Relaxed structures: GaAlO3

Films of GaAlO3 with (10-11) faces were cut to different thicknesses. Each has the bulk's composition, and bare surfaces. Indices refer to the conventional cell of the ordered crystal (R-3). The in-plane lattice was held at the bulk's, and all atoms relaxed.

The (10-11) surface of GaAlO3 (R-3), 4.1 Å film, relaxed in PBE (VASP):
10
Lattice="5.2997 0 0 -2.295 4.3656 0 0 0 16.6044" pbc="T T F"
Ga 1.445 3.685 6.977
O 4.838 0.78 7.246
O -0.38 3.609 7.246
O 2.286 2.085 7.301
Al 1.27 0.668 8.302
Al 4.029 2.118 8.302
O 3.014 0.701 9.303
O 0.462 2.007 9.358
O 3.385 3.543 9.358
Ga 1.56 3.466 9.628

The (10-11) surface of GaAlO3 (R-3), 12.2 Å film, relaxed in PBE (VASP):
30
Lattice="5.2997 0 0 -2.295 4.3656 0 0 0 24.744" pbc="T T F"
O 2.651 2.58 6.371
Ga 1.375 3.637 7.066
O -0.437 4.068 7.238
Al 3.964 2.488 7.534
O 4.583 0.804 7.784
O 1.049 2.452 8.631
Al 1.003 0.632 8.736
O 3.542 3.128 9.229
Ga 1.633 3.663 9.93
O 2.479 0.558 10.063
O -0.113 0.806 10.51
Ga 3.762 2.035 10.848
O 1.796 2.628 11.493
Al 1.388 0.736 11.698
O -0.844 3.273 12.116
O 3.139 0.72 12.628
Al 0.907 3.256 13.046
O 0.499 1.364 13.251
Ga 3.833 1.958 13.896
O 2.408 3.187 14.234
O -0.184 3.435 14.681
Ga 0.662 0.33 14.814
O 4.053 0.864 15.515
Al 1.292 3.36 16.008
O 1.246 1.541 16.113
O 3.012 3.188 16.96
Al 3.63 1.505 17.21
O 0.437 4.29 17.506
Ga 0.92 0.355 17.678
O -0.356 1.412 18.373

The (10-11) surface of GaAlO3 (R-3), 16.3 Å film, relaxed in PBE (VASP):
40
Lattice="5.2997 0 0 -2.295 4.3656 0 0 0 28.8139" pbc="T T F"
O 2.657 2.568 6.37
Ga 1.376 3.622 7.059
O -0.436 4.056 7.236
Al 3.968 2.474 7.537
O 4.577 0.786 7.798
O 1.044 2.438 8.622
Al 1.01 0.62 8.745
O 3.539 3.117 9.231
Ga 1.634 3.661 9.909
O 2.476 0.548 10.056
O -0.104 0.8 10.522
Ga 3.755 2.016 10.845
O 1.787 2.632 11.476
Al 1.381 0.746 11.728
O -0.837 3.268 12.116
O 3.161 0.76 12.581
Al 0.935 3.294 13.007
O 0.541 1.382 13.323
Ga 3.884 2.03 13.83
O 2.421 3.253 14.185
O -0.126 3.526 14.629
Ga 0.706 0.383 14.983
O 4.049 1.031 15.491
Al 1.36 3.485 15.807
O 1.429 1.653 16.233
O 3.132 3.511 16.697
Al 3.209 1.667 17.086
O 0.508 4.146 17.337
Ga 0.835 0.397 17.969
O -0.605 1.613 18.292
O 2.114 1.865 18.758
Ga 0.661 3.117 18.905
O -1.244 3.661 19.583
Al 3.58 1.793 20.069
O 1.251 4.341 20.192
O 0.013 1.627 21.016
Al -1.673 4.304 21.277
O 2.731 2.723 21.578
Ga 0.919 3.156 21.755
O -0.362 4.21 22.444
